Relaxed structures: La3RhSe2

In La3RhSe2, every Se atom was replaced by S or Te. Each began in the structure of La3RhSe2, and the atoms and the lattice relaxed within its symmetry.

La3RhSe2 (I4/mmm), relaxed in PBEsol (our DFT code):
{"group": "I4/mmm", "cell": {"a": 4.263, "c": 17.755}, "sites": [["La", "2a", 0, 0, 0], ["La", "4e", 0, 0, 0.3441], ["Rh", "2b", 0, 0, 0.5], ["Se", "4e", 0, 0, 0.1712]]}

La3RhSe2 (I4/mmm), relaxed in TM (VASP):
{"group": "I4/mmm", "cell": {"a": 4.292, "c": 17.914}, "sites": [["La", "2a", 0, 0, 0], ["La", "4e", 0, 0, 0.3447], ["Rh", "2b", 0, 0, 0.5], ["Se", "4e", 0, 0, 0.1718]]}

La3RhSe2 (I4/mmm), relaxed in r2SCAN+SOC (our DFT code):
{"group": "I4/mmm", "cell": {"a": 4.354, "c": 17.899}, "sites": [["La", "2a", 0, 0, 0], ["La", "4e", 0, 0, 0.3475], ["Rh", "2b", 0, 0, 0.5], ["Se", "4e", 0, 0, 0.1716]]}

La3RhSe2 (I4/mmm), relaxed in HSE06 (our DFT code):
{"group": "I4/mmm", "cell": {"a": 4.336, "c": 17.847}, "sites": [["La", "2a", 0, 0, 0], ["La", "4e", 0, 0, 0.3467], ["Rh", "2b", 0, 0, 0.5], ["Se", "4e", 0, 0, 0.1712]]}

La3RhSe2 (I4/mmm), relaxed in HSEsol+SOC (our DFT code):
{"group": "I4/mmm", "cell": {"a": 4.288, "c": 17.7}, "sites": [["La", "2a", 0, 0, 0], ["La", "4e", 0, 0, 0.346], ["Rh", "2b", 0, 0, 0.5], ["Se", "4e", 0, 0, 0.1711]]}

La3RhS2 (I4/mmm), relaxed in PBEsol (our DFT code):
{"group": "I4/mmm", "cell": {"a": 4.135, "c": 17.448}, "sites": [["La", "2a", 0, 0, 0], ["La", "4e", 0, 0, 0.3372], ["Rh", "2b", 0, 0, 0.5], ["S", "4e", 0, 0, 0.1693]]}

La3RhS2 (I4/mmm), relaxed in TM (VASP):
{"group": "I4/mmm", "cell": {"a": 4.169, "c": 17.588}, "sites": [["La", "2a", 0, 0, 0], ["La", "4e", 0, 0, 0.3379], ["Rh", "2b", 0, 0, 0.5], ["S", "4e", 0, 0, 0.1699]]}

La3RhS2 (I4/mmm), relaxed in r2SCAN+SOC (our DFT code):
{"group": "I4/mmm", "cell": {"a": 4.22, "c": 17.572}, "sites": [["La", "2a", 0, 0, 0], ["La", "4e", 0, 0, 0.3403], ["Rh", "2b", 0, 0, 0.5], ["S", "4e", 0, 0, 0.1703]]}

La3RhS2 (I4/mmm), relaxed in HSE06 (our DFT code):
{"group": "I4/mmm", "cell": {"a": 4.209, "c": 17.495}, "sites": [["La", "2a", 0, 0, 0], ["La", "4e", 0, 0, 0.3401], ["Rh", "2b", 0, 0, 0.5], ["S", "4e", 0, 0, 0.1698]]}

La3RhS2 (I4/mmm), relaxed in HSEsol+SOC (our DFT code):
{"group": "I4/mmm", "cell": {"a": 4.159, "c": 17.386}, "sites": [["La", "2a", 0, 0, 0], ["La", "4e", 0, 0, 0.3392], ["Rh", "2b", 0, 0, 0.5], ["S", "4e", 0, 0, 0.1696]]}

La3RhTe2 (I4/mmm), relaxed in PBEsol (our DFT code):
{"group": "I4/mmm", "cell": {"a": 4.461, "c": 18.507}, "sites": [["La", "2a", 0, 0, 0], ["La", "4e", 0, 0, 0.3561], ["Rh", "2b", 0, 0, 0.5], ["Te", "4e", 0, 0, 0.1751]]}

La3RhTe2 (I4/mmm), relaxed in TM (VASP):
{"group": "I4/mmm", "cell": {"a": 4.484, "c": 18.673}, "sites": [["La", "2a", 0, 0, 0], ["La", "4e", 0, 0, 0.3562], ["Rh", "2b", 0, 0, 0.5], ["Te", "4e", 0, 0, 0.1752]]}

La3RhTe2 (I4/mmm), relaxed in r2SCAN+SOC (our DFT code):
{"group": "I4/mmm", "cell": {"a": 4.55, "c": 18.755}, "sites": [["La", "2a", 0, 0, 0], ["La", "4e", 0, 0, 0.3584], ["Rh", "2b", 0, 0, 0.5], ["Te", "4e", 0, 0, 0.1743]]}

La3RhTe2 (I4/mmm), relaxed in HSE06 (our DFT code):
{"group": "I4/mmm", "cell": {"a": 4.529, "c": 18.709}, "sites": [["La", "2a", 0, 0, 0], ["La", "4e", 0, 0, 0.3579], ["Rh", "2b", 0, 0, 0.5], ["Te", "4e", 0, 0, 0.1744]]}

La3RhTe2 (I4/mmm), relaxed in HSEsol+SOC (our DFT code):
{"group": "I4/mmm", "cell": {"a": 4.477, "c": 18.521}, "sites": [["La", "2a", 0, 0, 0], ["La", "4e", 0, 0, 0.357], ["Rh", "2b", 0, 0, 0.5], ["Te", "4e", 0, 0, 0.1748]]}

La3RhTe2 (I4/mmm), held on the lattice of La3RhSe2, relaxed in r2SCAN (our DFT code):
{"group": "I4/mmm", "cell": {"a": 4.354, "c": 17.9}, "sites": [["La", "2a", 0, 0, 0], ["La", "4e", 0, 0, 0.3545], ["Rh", "2b", 0, 0, 0.5], ["Te", "4e", 0, 0, 0.1764]]}

La3RhTe2 (I4/mmm), held on the lattice of La3RhSe2, relaxed in PBEsol (our DFT code):
{"group": "I4/mmm", "cell": {"a": 4.263, "c": 17.755}, "sites": [["La", "2a", 0, 0, 0], ["La", "4e", 0, 0, 0.3531], ["Rh", "2b", 0, 0, 0.5], ["Te", "4e", 0, 0, 0.1773]]}

La3RhTe2 (I4/mmm), held on the lattice of La3RhSe2, relaxed in TM (VASP):
{"group": "I4/mmm", "cell": {"a": 4.292, "c": 17.914}, "sites": [["La", "2a", 0, 0, 0], ["La", "4e", 0, 0, 0.3529], ["Rh", "2b", 0, 0, 0.5], ["Te", "4e", 0, 0, 0.1771]]}

La3RhTe2 (I4/mmm), held on the lattice of La3RhSe2, relaxed in r2SCAN+SOC (our DFT code):
{"group": "I4/mmm", "cell": {"a": 4.354, "c": 17.899}, "sites": [["La", "2a", 0, 0, 0], ["La", "4e", 0, 0, 0.3544], ["Rh", "2b", 0, 0, 0.5], ["Te", "4e", 0, 0, 0.1764]]}

La3RhTe2 (I4/mmm), held on the lattice of La3RhSe2, relaxed in HSE06 (our DFT code):
{"group": "I4/mmm", "cell": {"a": 4.336, "c": 17.839}, "sites": [["La", "2a", 0, 0, 0], ["La", "4e", 0, 0, 0.3536], ["Rh", "2b", 0, 0, 0.5], ["Te", "4e", 0, 0, 0.1762]]}

La3RhTe2 (I4/mmm), held on the lattice of La3RhSe2, relaxed in HSEsol+SOC (our DFT code):
{"group": "I4/mmm", "cell": {"a": 4.289, "c": 17.691}, "sites": [["La", "2a", 0, 0, 0], ["La", "4e", 0, 0, 0.3533], ["Rh", "2b", 0, 0, 0.5], ["Te", "4e", 0, 0, 0.1764]]}
